Trigonal In2AlN2Sb from first principles

In2AlN2Sb was derived from In2AlP2Sb (P-3m1; itself made from InP by substitution) by replacing P by N.

Structure relaxed by r2SCAN in our DFT code. Relaxed separately: the hybrid HSE06 (our DFT code) and the machine-learned potential PET-OMat-S.

Computing times, on virtual CPUs of a shared Intel Xeon server
Method | k-points | One run
r2SCAN (our DFT code) | 14×14×4 | 4.3 min on 2 CPUs
r2SCAN (GPAW) | 14×14×4 | not given
SCAN (VASP) | 14×14×4 | not given
TASK (VASP) | 14×14×4 | not given
HSE06 (our DFT code) | 11×11×3 | 90 s on 4 CPUs
PET-OMat-S | n/a | under 1 s on 1 CPU
One run is the wall time to compute the 6-atom cell from scratch, at fixed geometry with those k-points, plus any analysis of its bands, orbitals and charges, which differs between methods.

The cell's proportions changed by 27% as it relaxed. A machine-learned potential finds that this structure, once disturbed, distorts and gains at least 60 meV per atom. HSE06 tends to make a metal's bands too wide and its moments too large, so a GGA is often nearer to measurement. The density of states is a broadened average over interpolated bands, and can be 20% or more from the value at the Fermi level itself.

Property | Method and value
Formation energy (eV/atom) | r2SCAN gives −0.137, HSE06 gives −0.036, PET-OMat-S gives −0.062
Volume per atom (Å³) | r2SCAN gives 15.64, HSE06 gives 15.44, PET-OMat-S gives 15.84
Bulk modulus (GPa) | PET-OMat-S gives 94
Density of states at E_F (states/eV per atom) | r2SCAN gives 0.17, HSE06 gives 0.13

It has no band gap in r2SCAN, and the states at the Fermi level are mainly Sb p and In s. It has none in HSE06 either.

At 0 K, PET-OMat-S finds it unstable, with imaginary vibration in a supercell of 24 atoms (down to 93i cm⁻¹).

The crystal is trigonal (P-3m1). Its primitive cell in extended XYZ format, in Å:
6
Lattice="3.149 0 0 -1.5745 2.7271 0 0 0 10.9299" pbc="T T T"
Al 0 0 0
N 1.575 0.909 1.077
N 0 1.818 9.853
In 1.575 0.909 8.363
In 0 1.818 2.567
Sb 0 0 5.465